Relaxed structures: Ba2SnTiO6

A uniaxial stress strained Ba2SnTiO6 along [110]. Positive strain is tensile. The atoms and the rest of the lattice relaxed, so that the only stress is the imposed one.

Ba2SnTiO6 (Fm-3m), -1.5% uniaxial strain along [110], relaxed in HSE06 (VASP):
{"group": "Immm", "cell": {"a": 5.641, "b": 5.744, "c": 8.137}, "sites": [["Ba", "4i", 0, 0, 0.2498], ["O", "4j", 0, 0.5, 0.256], ["O", "8n", 0.2442, 0.2566, 0.5], ["Sn", "2d", 0, 0.5, 0], ["Ti", "2b", 0, 0.5, 0.5]]}

Ba2SnTiO6 (Fm-3m), -1.5% uniaxial strain along [110], relaxed in PBEsol (GPAW):
{"group": "Immm", "cell": {"a": 5.644, "b": 5.748, "c": 8.137}, "sites": [["Ba", "4i", 0, 0, 0.2498], ["O", "4j", 0, 0.5, 0.2559], ["O", "8n", 0.2444, 0.2565, 0.5], ["Sn", "2d", 0, 0.5, 0], ["Ti", "2b", 0, 0.5, 0.5]]}

Ba2SnTiO6 (Fm-3m), -1.5% uniaxial strain along [110], relaxed in r2SCAN (VASP):
{"group": "Immm", "cell": {"a": 5.664, "b": 5.767, "c": 8.167}, "sites": [["Ba", "4i", 0, 0, 0.2498], ["O", "4j", 0, 0.5, 0.2557], ["O", "8n", 0.2445, 0.2563, 0.5], ["Sn", "2d", 0, 0.5, 0], ["Ti", "2b", 0, 0.5, 0.5]]}

Ba2SnTiO6 (Fm-3m), -3% uniaxial strain along [110], relaxed in HSE06 (VASP):
{"group": "Immm", "cell": {"a": 5.555, "b": 5.762, "c": 8.175}, "sites": [["Ba", "4i", 0, 0, 0.2495], ["O", "4j", 0, 0.5, 0.2558], ["O", "8n", 0.2445, 0.2571, 0.5], ["Sn", "2d", 0, 0.5, 0], ["Ti", "2b", 0, 0.5, 0.5]]}

Ba2SnTiO6 (Fm-3m), -3% uniaxial strain along [110], relaxed in r2SCAN (VASP):
{"group": "Immm", "cell": {"a": 5.578, "b": 5.785, "c": 8.204}, "sites": [["Ba", "4i", 0, 0, 0.2504], ["O", "4j", 0, 0.5, 0.2445], ["O", "8n", 0.2448, 0.2568, 0], ["Sn", "2b", 0, 0.5, 0.5], ["Ti", "2d", 0, 0.5, 0]]}

Ba2SnTiO6 (Fm-3m), -4.5% uniaxial strain along [110], relaxed in HSE06 (VASP):
{"group": "Immm", "cell": {"a": 5.469, "b": 5.781, "c": 8.215}, "sites": [["Ba", "4i", 0, 0, 0.2507], ["O", "4j", 0, 0.5, 0.2445], ["O", "8n", 0.2449, 0.2576, 0], ["Sn", "2b", 0, 0.5, 0.5], ["Ti", "2d", 0, 0.5, 0]]}

Ba2SnTiO6 (Fm-3m), -4.5% uniaxial strain along [110], relaxed in PBEsol (GPAW):
{"group": "Immm", "cell": {"a": 5.472, "b": 5.791, "c": 8.208}, "sites": [["Ba", "4i", 0, 0, 0.2494], ["O", "4j", 0, 0.5, 0.2556], ["O", "8n", 0.2452, 0.2575, 0.5], ["Sn", "2d", 0, 0.5, 0], ["Ti", "2b", 0, 0.5, 0.5]]}

Ba2SnTiO6 (Fm-3m), -4.5% uniaxial strain along [110], relaxed in r2SCAN (VASP):
{"group": "Immm", "cell": {"a": 5.492, "b": 5.806, "c": 8.243}, "sites": [["Ba", "4i", 0, 0, 0.2493], ["O", "4j", 0, 0.5, 0.2552], ["O", "8n", 0.2452, 0.2573, 0.5], ["Sn", "2d", 0, 0.5, 0], ["Ti", "2b", 0, 0.5, 0.5]]}

Ba2SnTiO6 (Fm-3m), -4.5% uniaxial strain along [110], other dimensions held, relaxed in HSE06 (VASP):
{"group": "Immm", "cell": {"a": 5.469, "b": 5.727, "c": 8.099}, "sites": [["Ba", "4i", 0, 0, 0.2504], ["O", "4j", 0, 0.5, 0.2442], ["O", "8n", 0.2448, 0.2573, 0], ["Sn", "2b", 0, 0.5, 0.5], ["Ti", "2d", 0, 0.5, 0]]}

Ba2SnTiO6 (Fm-3m), -4.5% uniaxial strain along [110], other dimensions held, relaxed in PBEsol (GPAW):
{"group": "Immm", "cell": {"a": 5.472, "b": 5.73, "c": 8.103}, "sites": [["Ba", "4i", 0, 0, 0.2497], ["O", "4j", 0, 0.5, 0.2557], ["O", "8n", 0.2451, 0.2571, 0.5], ["Sn", "2d", 0, 0.5, 0], ["Ti", "2b", 0, 0.5, 0.5]]}

Ba2SnTiO6 (Fm-3m), -4.5% uniaxial strain along [110], other dimensions held, relaxed in r2SCAN (VASP):
{"group": "Immm", "cell": {"a": 5.492, "b": 5.75, "c": 8.132}, "sites": [["Ba", "4i", 0, 0, 0.2496], ["O", "4j", 0, 0.5, 0.2555], ["O", "8n", 0.245, 0.257, 0.5], ["Sn", "2d", 0, 0.5, 0], ["Ti", "2b", 0, 0.5, 0.5]]}
